Relaxed structures: Ta4CN

In Ta4CN, every Ta atom was replaced by V or Nb. Each began in the structure of Ta4CN, and the atoms and the lattice relaxed within its symmetry.

Ta4CN (P-3m1), relaxed in r2SCAN (our DFT code):
{"group": "P-3m1", "cell": {"a": 3.102, "c": 9.77}, "sites": [["C", "1a", 0, 0, 0], ["N", "1b", 0, 0, 0.5], ["Ta", "2d", "1/3", "2/3", 0.1283], ["Ta", "2d", "1/3", "2/3", 0.6262]]}

Ta4CN (P-3m1), relaxed in AM05 (VASP):
{"group": "P-3m1", "cell": {"a": 3.09, "c": 9.694}, "sites": [["C", "1a", 0, 0, 0], ["N", "1b", 0, 0, 0.5], ["Ta", "2d", "1/3", "2/3", 0.128], ["Ta", "2d", "1/3", "2/3", 0.6248]]}

Ta4CN (P-3m1), relaxed in BEEF-vdW (VASP):
{"group": "P-3m1", "cell": {"a": 3.117, "c": 9.812}, "sites": [["C", "1a", 0, 0, 0], ["N", "1b", 0, 0, 0.5], ["Ta", "2d", "1/3", "2/3", 0.1281], ["Ta", "2d", "1/3", "2/3", 0.6265]]}

Ta4CN (P-3m1), relaxed in r2SCAN+SOC (our DFT code):
{"group": "P-3m1", "cell": {"a": 3.101, "c": 9.766}, "sites": [["C", "1a", 0, 0, 0], ["N", "1b", 0, 0, 0.5], ["Ta", "2d", "1/3", "2/3", 0.1283], ["Ta", "2d", "1/3", "2/3", 0.6261]]}

Ta4CN (P-3m1), relaxed in HSE06 (our DFT code):
{"group": "P-3m1", "cell": {"a": 3.095, "c": 9.761}, "sites": [["C", "1a", 0, 0, 0], ["N", "1b", 0, 0, 0.5], ["Ta", "2d", "1/3", "2/3", 0.1279], ["Ta", "2d", "1/3", "2/3", 0.6251]]}

Ta4CN (P-3m1), relaxed in vdW-DF-C09 (SIESTA):
{"group": "P-3m1", "cell": {"a": 3.095, "c": 9.724}, "sites": [["C", "1a", 0, 0, 0], ["N", "1b", 0, 0, 0.5], ["Ta", "2d", "1/3", "2/3", 0.1287], ["Ta", "2d", "1/3", "2/3", 0.6264]]}

V4CN (P-3m1), relaxed in PBEsol (our DFT code):
{"group": "P-3m1", "cell": {"a": 2.858, "c": 8.839}, "sites": [["C", "1a", 0, 0, 0], ["N", "1b", 0, 0, 0.5], ["V", "2d", "1/3", "2/3", 0.1278], ["V", "2d", "1/3", "2/3", 0.6235]]}

V4CN (P-3m1), relaxed in AM05 (VASP):
{"group": "P-3m1", "cell": {"a": 2.856, "c": 8.839}, "sites": [["C", "1a", 0, 0, 0], ["N", "1b", 0, 0, 0.5], ["V", "2d", "1/3", "2/3", 0.1277], ["V", "2d", "1/3", "2/3", 0.6235]]}

V4CN (P-3m1), relaxed in BEEF-vdW (VASP):
{"group": "P-3m1", "cell": {"a": 2.888, "c": 8.944}, "sites": [["C", "1a", 0, 0, 0], ["N", "1b", 0, 0, 0.5], ["V", "2d", "1/3", "2/3", 0.1281], ["V", "2d", "1/3", "2/3", 0.6249]]}

V4CN (P-3m1), relaxed in r2SCAN+SOC (our DFT code):
{"group": "P-3m1", "cell": {"a": 2.87, "c": 8.898}, "sites": [["C", "1a", 0, 0, 0], ["N", "1b", 0, 0, 0.5], ["V", "2d", "1/3", "2/3", 0.1283], ["V", "2d", "1/3", "2/3", 0.6249]]}

V4CN (P-3m1), relaxed in HSE06 (our DFT code):
{"group": "P-3m1", "cell": {"a": 2.847, "c": 8.823}, "sites": [["C", "1a", 0, 0, 0], ["N", "1b", 0, 0, 0.5], ["V", "2d", "1/3", "2/3", 0.1285], ["V", "2d", "1/3", "2/3", 0.6244]]}

Nb4CN (P-3m1), relaxed in r2SCAN (our DFT code):
{"group": "P-3m1", "cell": {"a": 3.134, "c": 9.806}, "sites": [["C", "1a", 0, 0, 0], ["N", "1b", 0, 0, 0.5], ["Nb", "2d", "1/3", "2/3", 0.1267], ["Nb", "2d", "1/3", "2/3", 0.6226]]}

Nb4CN (P-3m1), relaxed in PBEsol (our DFT code):
{"group": "P-3m1", "cell": {"a": 3.116, "c": 9.726}, "sites": [["C", "1a", 0, 0, 0], ["N", "1b", 0, 0, 0.5], ["Nb", "2d", "1/3", "2/3", 0.1264], ["Nb", "2d", "1/3", "2/3", 0.6215]]}

Nb4CN (P-3m1), relaxed in AM05 (VASP):
{"group": "P-3m1", "cell": {"a": 3.109, "c": 9.715}, "sites": [["C", "1a", 0, 0, 0], ["N", "1b", 0, 0, 0.5], ["Nb", "2d", "1/3", "2/3", 0.1262], ["Nb", "2d", "1/3", "2/3", 0.6213]]}

Nb4CN (P-3m1), relaxed in BEEF-vdW (VASP):
{"group": "P-3m1", "cell": {"a": 3.141, "c": 9.82}, "sites": [["C", "1a", 0, 0, 0], ["N", "1b", 0, 0, 0.5], ["Nb", "2d", "1/3", "2/3", 0.1263], ["Nb", "2d", "1/3", "2/3", 0.6226]]}

Nb4CN (P-3m1), relaxed in r2SCAN+SOC (our DFT code):
{"group": "P-3m1", "cell": {"a": 3.133, "c": 9.808}, "sites": [["C", "1a", 0, 0, 0], ["N", "1b", 0, 0, 0.5], ["Nb", "2d", "1/3", "2/3", 0.1267], ["Nb", "2d", "1/3", "2/3", 0.6226]]}

Nb4CN (P-3m1), relaxed in HSE06 (our DFT code):
{"group": "P-3m1", "cell": {"a": 3.115, "c": 9.761}, "sites": [["C", "1a", 0, 0, 0], ["N", "1b", 0, 0, 0.5], ["Nb", "2d", "1/3", "2/3", 0.1262], ["Nb", "2d", "1/3", "2/3", 0.6219]]}

Nb4CN (P-3m1), relaxed in vdW-DF-C09 (SIESTA):
{"group": "P-3m1", "cell": {"a": 3.12, "c": 9.739}, "sites": [["C", "1a", 0, 0, 0], ["N", "1b", 0, 0, 0.5], ["Nb", "2d", "1/3", "2/3", 0.1272], ["Nb", "2d", "1/3", "2/3", 0.6229]]}

V4CN (P-3m1), held on the lattice of Ta4CN, relaxed in r2SCAN (our DFT code):
{"group": "P-3m1", "cell": {"a": 3.102, "c": 9.77}, "sites": [["C", "1a", 0, 0, 0], ["N", "1b", 0, 0, 0.5], ["V", "2d", "1/3", "2/3", 0.1114], ["V", "2d", "1/3", "2/3", 0.6069]]}

V4CN (P-3m1), held on the lattice of Ta4CN, relaxed in PBEsol (our DFT code):
{"group": "P-3m1", "cell": {"a": 3.093, "c": 9.7}, "sites": [["C", "1a", 0, 0, 0], ["N", "1b", 0, 0, 0.5], ["V", "2d", "1/3", "2/3", 0.1094], ["V", "2d", "1/3", "2/3", 0.604]]}

V4CN (P-3m1), held on the lattice of Ta4CN, relaxed in AM05 (VASP):
{"group": "P-3m1", "cell": {"a": 3.09, "c": 9.694}, "sites": [["C", "1a", 0, 0, 0], ["N", "1b", 0, 0, 0.5], ["V", "2d", "1/3", "2/3", 0.1095], ["V", "2d", "1/3", "2/3", 0.6044]]}

V4CN (P-3m1), held on the lattice of Ta4CN, relaxed in BEEF-vdW (VASP):
{"group": "P-3m1", "cell": {"a": 3.117, "c": 9.812}, "sites": [["C", "1a", 0, 0, 0], ["N", "1b", 0, 0, 0.5], ["V", "2d", "1/3", "2/3", 0.1114], ["V", "2d", "1/3", "2/3", 0.6078]]}

V4CN (P-3m1), held on the lattice of Ta4CN, relaxed in r2SCAN+SOC (our DFT code):
{"group": "P-3m1", "cell": {"a": 3.101, "c": 9.765}, "sites": [["C", "1a", 0, 0, 0], ["N", "1b", 0, 0, 0.5], ["V", "2d", "1/3", "2/3", 0.1119], ["V", "2d", "1/3", "2/3", 0.6074]]}

V4CN (P-3m1), held on the lattice of Ta4CN, relaxed in HSE06 (our DFT code):
{"group": "P-3m1", "cell": {"a": 3.096, "c": 9.76}, "sites": [["C", "1a", 0, 0, 0], ["N", "1b", 0, 0, 0.5], ["V", "2d", "1/3", "2/3", 0.1026], ["V", "2d", "1/3", "2/3", 0.5954]]}
